Relaxed structures: CoCuGeSi

Films of CoCuGeSi with (010) faces were cut to different thicknesses. Each has the bulk's composition, and bare surfaces. Indices refer to the conventional cell of the ordered crystal (Pmc21). The in-plane lattice was held at the bulk's, and all atoms relaxed.

The (010) surface of CoCuGeSi (Pmc21), 5.7 Å film, relaxed in PBEsol (VASP):
8
Lattice="5.2838 0 0 0 3.4016 0 0 0 18.0283" pbc="T T F"
Cu 5.054 1.701 6.799
Si 3.579 0 7.263
Ge 1.799 1.701 8.069
Co 0.136 0 8.612
Co 2.778 0 9.416
Ge 4.441 1.701 9.959
Si 0.937 0 10.765
Cu 2.412 1.701 11.229

The (010) surface of CoCuGeSi (Pmc21), 11.5 Å film, relaxed in PBEsol (VASP):
16
Lattice="5.2838 0 0 0 3.4016 0 0 0 23.7545" pbc="T T F"
Cu 5.024 1.701 6.811
Si 3.538 0 7.254
Ge 1.763 1.701 8.096
Co 0.098 0 8.631
Co 2.732 0 9.412
Ge 4.361 1.701 9.876
Si 0.984 0 10.805
Cu 2.636 1.701 11.531
Cu 5.278 1.701 12.223
Si 3.626 0 12.95
Ge 1.719 1.701 13.878
Co 0.09 0 14.342
Co 2.74 0 15.124
Ge 4.405 1.701 15.658
Si 0.896 0 16.5
Cu 2.382 1.701 16.943

The (010) surface of CoCuGeSi (Pmc21), 17.2 Å film, relaxed in PBEsol (VASP):
24
Lattice="5.2838 0 0 0 3.4016 0 0 0 29.4808" pbc="T T F"
Cu 5.011 1.701 6.811
Si 3.524 0 7.252
Ge 1.751 1.701 8.098
Co 0.086 0 8.627
Co 2.72 0 9.413
Ge 4.35 1.701 9.874
Si 0.97 0 10.804
Cu 2.627 1.701 11.534
Cu 5.269 1.701 12.228
Si 3.613 0 12.952
Ge 1.705 1.701 13.89
Co 0.076 0 14.362
Co 2.718 0 15.119
Ge 4.347 1.701 15.591
Si 0.972 0 16.529
Cu 2.627 1.701 17.253
Cu 5.269 1.701 17.947
Si 3.612 0 18.676
Ge 1.709 1.701 19.607
Co 0.078 0 20.068
Co 2.728 0 20.854
Ge 4.393 1.701 21.383
Si 0.882 0 22.229
Cu 2.369 1.701 22.67
